TiVMo2Pd2 (Imma)

This crystal was built from VMoPd (P4/nmm) by replacing 50% of the V by Ti in an ordered pattern.

How was it computed?
The geometry is from r2SCAN (our DFT code, 500 eV cutoff) under symmetry constraints. Values from the hybrid HSE06 (our DFT code) and PBEsol (our DFT code) follow a separate relaxation.

Computing times, on virtual CPUs of a shared AMD EPYC server
Method | k-points | One run
r2SCAN (our DFT code) | 7×7×7 | 1.9 min on 1 CPU
r2SCAN (VASP) | 7×7×7 | not given
PBEsol (our DFT code) | 7×7×7 | 78 s on 1 CPU
r2SCAN-L (VASP) | 7×7×7 | not given
r2SCAN+SOC (our DFT code) | 7×7×7 | 1.9 min on 6 CPUs
HSE06 (our DFT code) | 7×7×7 | 80 s on 12 CPUs
One run is the wall time to compute the 12-atom cell from scratch, at fixed geometry with those k-points, plus any analysis of its bands, orbitals and charges, which differs between methods.

HSE06 tends to make a metal's bands too wide and its moments too large, so a GGA is often nearer to measurement. The density of states is a broadened average over interpolated bands, and can be 20% or more from the value at the Fermi level itself.

Where are the atoms?
The crystal is orthorhombic (Imma). Its primitive cell in fractional coordinates:
a, b, c = 4.428, 4.426, 9.722 Å; α, β, γ = 103.16°, 103.16°, 90°
V 0.875 0.875 0.2501
V 0.125 0.625 0.7499
Ti 0.3685 0.3685 0.237
Ti 0.6315 0.1315 0.763
Mo 0.0414 0.0414 0.5829
Mo 0.541 0.541 0.5821
Mo 0.459 0.959 0.4179
Mo 0.9586 0.4586 0.4171
Pd 0.2016 0.2016 0.9032
Pd 0.7023 0.7023 0.9047
Pd 0.2977 0.7977 0.0953
Pd 0.7984 0.2984 0.0968

What is known of its stability?
At 0 K, PBEsol finds no imaginary vibration at the zone centre, though the machine-learned potential SevenNet-0 finds it unstable, with imaginary vibration at the zone centre (down to 35i cm⁻¹). Its r2SCAN energy of mixing from VMoPd and TiMoPd in the P4/nmm structure is −9 meV/atom.

What does the calculation predict?
Property | Method and value
Formation energy (eV/atom) | r2SCAN gives −0.306, HSE06 gives −0.361, PBEsol gives −0.299
Volume per atom (Å³) | r2SCAN gives 15.03, HSE06 gives 14.90, PBEsol gives 14.71
Bulk modulus (GPa) | PBEsol gives 214
Density of states within 0.4 eV of E_F (states/eV per atom) | r2SCAN gives 0.63, HSE06 gives 0.43, PBEsol gives 0.70

It has no band gap in r2SCAN. It has none in HSE06 either.